Computed properties of BaSr3Zn8Al2Sn6 (Fmm2)

This crystal was derived from Ba2Zn4AlSn3 (P-4m2) by replacing 75% of the Ba by Sr in an ordered pattern.

The geometry is from r2SCAN (our DFT code, 500 eV cutoff) under symmetry constraints. Values from PBEsol (our DFT code) and the machine-learned potential PET-MAD-S 1.6 follow a separate relaxation.

Computing times, on virtual CPUs of a shared AMD EPYC server
Method | k-points | One run
r2SCAN (our DFT code) | 5×5×5 | 2.8 min on 2 CPUs
r2SCAN (VASP) | 5×5×5 | not given
PBEsol (our DFT code) | 5×5×5 | 2.7 min on 1 CPU
r2SCAN+SOC (our DFT code) | 5×5×5 | 2.2 min on 6 CPUs
HSE06 (our DFT code) | 5×5×5 | 91 s on 16 CPUs
PET-MAD-S 1.6 | n/a | under 1 s on 1 CPU
One run is the wall time to compute the 20-atom cell from scratch, at fixed geometry with those k-points, plus any analysis of its bands, orbitals and charges, which differs between methods.

The density of states is a broadened average over interpolated bands, and can be 20% or more from the value at the Fermi level itself.

data_BaSr3Zn8Al2Sn6
_symmetry_space_group_name_H-M 'Fmm2'
_symmetry_Int_Tables_number 42
_cell_length_a 9.047
_cell_length_b 9.056
_cell_length_c 22.976
_cell_angle_alpha 90
_cell_angle_beta 90
_cell_angle_gamma 90
loop_
_atom_site_label
_atom_site_fract_x
_atom_site_fract_y
_atom_site_fract_z
Al1 0 0.2492 0.0008
Zn1 0.2501 0 0.2494
Zn2 0 0.2501 0.2494
Zn3 0.25 0.25 0.4337
Zn4 0 0 0.067
Zn5 0 0 0.5671
Sn1 0.2496 0 0.0007
Sn2 0.25 0.25 0.3167
Sn3 0 0 0.182
Sn4 0 0 0.6823
Sr1 0.25 0.25 0.1256
Sr2 0 0 0.8744
Ba1 0 0 0.3746

At 0 K, PET-MAD-S 1.6 finds no imaginary vibration in a supercell of 80 atoms.

Method | Formation energy (eV/atom) | Volume per atom (Å³) | Bulk modulus (GPa) | Density of states within 0.4 eV of E_F (states/eV per atom)
r2SCAN | −0.395 | 23.53 | n/a | 0.21
PBEsol | −0.374 | 22.86 | n/a | 0.24
PET-MAD-S 1.6 | −0.410 | 23.50 | 51 | n/a

It has no band gap in r2SCAN. It has none in HSE06 either. With 6×6×6 k-points in place of 5×5×5, r2SCAN gives a density of states within 0.4 eV of E_F of 0.24 states/eV per atom.